Computed properties of TlIF6 (R-3m)

This crystal was built from CsIF6 (R-3m) by replacing Cs by Tl.

VASP relaxed the cell in r2SCAN, with PBE PAW potentials (F, I, Tl_d), a 520 eV cutoff, Gaussian smearing of 0.02 eV. That geometry also served for the hybrid HSE06 (VASP). A copy was also relaxed with PBEsol (VASP).

Computing times, on virtual CPUs of a shared Intel Xeon server
Method | k-points | One run
r2SCAN (VASP) | 5×5×5 | 5.8 min on 1 CPU
PBEsol (VASP) | 5×5×5 | 2.1 min on 1 CPU
MN12-L (VASP) | 5×5×5 | 41 min on 1 CPU
MS2 (VASP) | 5×5×5 | 4.7 min on 2 CPUs
HSEsol (VASP) | 3×3×3 | 74 s on 8 CPUs
HSE06 (VASP) | 3×3×3 | 1.9 min on 8 CPUs
HSE06+BSE (VASP) | 6×6×6 | 15 min on 16 CPUs
One run is the wall time to compute the 8-atom cell from scratch, at fixed geometry with those k-points, plus any analysis of its bands, orbitals and charges, which differs between methods. Semilocal runs correct the energies, forces and stresses of HSE06 (VASP) for a coarse k-mesh, and a single run's time leaves them out. The time of a method with +BSE in its name includes its semilocal bands and screening, but not the run whose gap it borrows.

A machine-learned potential finds that this structure, once disturbed, distorts and gains at least 34 meV per atom. Spin-orbit coupling is left out of the properties listed below, though the crystal holds I and Tl. The formation energy's elemental references include the I2 molecule. Optical values are for the mean permittivity over polarisations, from direct transitions, broadened by 0.1 eV or more, and lack excitons, local fields and phonons. They have a k-mesh of their own (10×10×10), which can leave them a few per cent off. For HSE06 they come from the transitions of r2SCAN, all moved by the difference between the direct gaps, which can jump by a few tenths of an eV where that gap changes its k-point or its bands. The onset of absorption is not the band gap. In tests on known crystals, it was typically 23% too low in PBEsol and 8% too low in r2SCAN, but 9% too high with the hybrid HSE06. The HSE06 k-mesh is coarse, which can put its gap about 0.05 eV off.

data_TlIF6
_symmetry_space_group_name_H-M 'R-3m'
_symmetry_Int_Tables_number 166
_cell_length_a 5.643
_cell_length_b 5.643
_cell_length_c 15.753
_cell_angle_alpha 90
_cell_angle_beta 90
_cell_angle_gamma 120
loop_
_atom_site_label
_atom_site_fract_x
_atom_site_fract_y
_atom_site_fract_z
F1 0.0042 0.5021 0.0922
I1 0 0 0.5
Tl1 0 0 0

At 0 K, the machine-learned potential PET-MAD-S 1.6 finds it unstable, with imaginary vibration at the zone centre (down to 86i cm⁻¹).

Property | Method and value
Band gap (eV) | r2SCAN gives 3.94, HSE06 gives 4.82, PBEsol gives 3.61
Formation energy (eV/atom) | r2SCAN gives −1.730, PBEsol gives −1.687
Volume per atom (Å³) | r2SCAN gives 18.10, PBEsol gives 18.57
Onset of strong absorption (10 per μm), in eV | r2SCAN gives 4.07, HSE06 gives 4.93, PBEsol gives 3.74

In r2SCAN the gap is nearly direct; the valence edge is mainly F p; the conduction edge is mainly I p and F p. LDA in the program GPAW disagrees on the volume per atom, giving 16.21 Å³. SCAN in the program GPAW has no result, as its relaxation didn't settle in 14 steps. Excitons were added by the Bethe-Salpeter equation (HSE06+BSE, in VASP), on PBEsol bands moved rigidly to the gap of HSE06. In tests, such excitons' binding energies lay up to 35% above those of published calculations. The ions are held still. In a polar crystal their screening weakens the real binding, at times severalfold if it is well under 1 eV. The equation's k-mesh and limited bands can put its refractive index 5% off, or 10% near the absorption edge. HSE06's gap is often 1 to 3 eV too narrow in a wide-gap crystal, and about 1 eV in a thin film, which puts the excitons too low by as much, and an index up to 15% too high. In HSE06+BSE, the lowest direct exciton's binding energy is 1.65 eV, the lowest bright exciton's energy is 3.18 eV, the onset of strong absorption is 3.06 eV and the mean refractive index at 589 nm is 1.88. The binding energy counts from the smallest direct gap, and that exciton is bright.